Computed properties of Pt3Au8 (C2/m)

Pt3Au8 was modelled from Pd3Au8 (C2/m) by replacing Pd by Pt.

Method
We optimised the atoms and lattice with plane-wave r2SCAN in VASP, keeping the symmetry. We then ran MS-PBEl (VASP) on the result. For comparison we relaxed it with PBEsol (VASP) and the machine-learned potential SevenNet-0.

Computing times, on virtual CPUs of a shared Intel Xeon server
Method | k-points | One run
r2SCAN (VASP) | 9×9×3 | not given
r2SCAN (GPAW) | 9×9×3 | 5.5 min on 8 CPUs
PBEsol (VASP) | 9×9×3 | not given
MS-PBEl (VASP) | 9×9×3 | not given
LAK (VASP) | 9×9×3 | not given
SevenNet-0 | n/a | under 1 s on 1 CPU
One run is the wall time to compute the 11-atom cell from scratch, at fixed geometry with those k-points, plus any analysis of its bands, orbitals and charges, which differs between methods.

MS-PBEl is a meta-GGA “made simple”, meant for molecules on metals. The density of states is a broadened average over interpolated bands, and can be 20% or more from the value at the Fermi level itself.

Structure
data_Pt3Au8
_symmetry_space_group_name_H-M 'C2/m'
_symmetry_Int_Tables_number 12
_cell_length_a 9.049
_cell_length_b 4.102
_cell_length_c 10.401
_cell_angle_alpha 90
_cell_angle_beta 105.9
_cell_angle_gamma 90
loop_
_atom_site_label
_atom_site_fract_x
_atom_site_fract_y
_atom_site_fract_z
Pt1 0 0 0
Pt2 0.0894 0 0.6339
Au1 0.1812 0 0.2729
Au2 0.7278 0 0.0921
Au3 0.3643 0 0.5445
Au4 0.4537 0 0.1819

Stability
At 0 K, SevenNet-0 finds no imaginary vibration in a supercell of 44 atoms. In r2SCAN it is unstable against its elements.

Properties
Property | r2SCAN | PBEsol | SevenNet-0 | MS-PBEl
Formation energy (eV/atom) | 0.027 | 0.032 | 0.026 | n/a
Volume per atom (Å³) | 16.88 | 16.39 | 17.38 | n/a
Bulk modulus (GPa) | n/a | n/a | 165 | n/a
Density of states within 0.4 eV of E_F (states/eV per atom) | 0.33 | 0.38 | n/a | 0.41

It has no band gap in r2SCAN, and the states at the Fermi level are mainly Pt d and Au d.